Relaxed structures: Ta2NbRu3

Films of Ta2NbRu3 with (110) faces were cut to different thicknesses. Each has the bulk's composition, and bare surfaces. The in-plane lattice was held at the bulk's, and all atoms relaxed.

The (110) surface of Ta2NbRu3 (P4/mmm), 4.3 Å film, relaxed in PBE (Quantum ESPRESSO):
12
Lattice="10.2269 0 0 0 4.3485 0 0 0 15.1732" pbc="T T F"
Ta 1.672 0 6.505
Ta 8.555 0 6.505
Nb 5.113 0 6.645
Ru 0 2.174 6.616
Ru 3.232 2.174 6.637
Ru 6.995 2.174 6.637
Ru 3.232 0 8.536
Ru 6.995 0 8.536
Nb 5.113 2.174 8.528
Ru 0 0 8.558
Ta 1.672 2.174 8.668
Ta 8.555 2.174 8.668

The (110) surface of Ta2NbRu3 (P4/mmm), 6.5 Å film, relaxed in PBE (Quantum ESPRESSO):
18
Lattice="10.2269 0 0 0 4.3485 0 0 0 17.3465" pbc="T T F"
Ta 1.669 0 6.394
Ta 8.558 0 6.394
Ru 0 2.174 6.589
Ru 3.243 2.174 6.634
Ru 6.984 2.174 6.634
Nb 5.113 0 6.81
Ru 0 0 8.673
Ru 3.081 0 8.673
Ru 7.146 0 8.673
Ta 1.636 2.174 8.673
Nb 5.113 2.174 8.673
Ta 8.591 2.174 8.673
Nb 5.113 0 10.536
Ru 3.243 2.174 10.713
Ru 6.984 2.174 10.713
Ru 0 2.174 10.758
Ta 1.669 0 10.952
Ta 8.558 0 10.952

The (110) surface of Ta2NbRu3 (P4/mmm), 8.7 Å film, relaxed in PBE (Quantum ESPRESSO):
24
Lattice="10.2269 0 0 0 4.3485 0 0 0 19.5197" pbc="T T F"
Ta 1.693 0 6.357
Ta 8.534 0 6.357
Ru 0 2.174 6.541
Ru 3.287 2.174 6.653
Ru 6.94 2.174 6.653
Nb 5.113 0 6.946
Ru 0 0 8.618
Ta 1.633 2.174 8.589
Ta 8.594 2.174 8.589
Ru 3.073 0 8.686
Ru 7.153 0 8.686
Nb 5.113 2.174 8.862
Nb 5.113 0 10.657
Ru 3.073 2.174 10.834
Ru 7.153 2.174 10.834
Ta 1.633 0 10.931
Ta 8.594 0 10.931
Ru 0 2.174 10.902
Nb 5.113 2.174 12.574
Ru 3.287 0 12.867
Ru 6.94 0 12.867
Ru 0 0 12.979
Ta 1.693 2.174 13.163
Ta 8.534 2.174 13.163
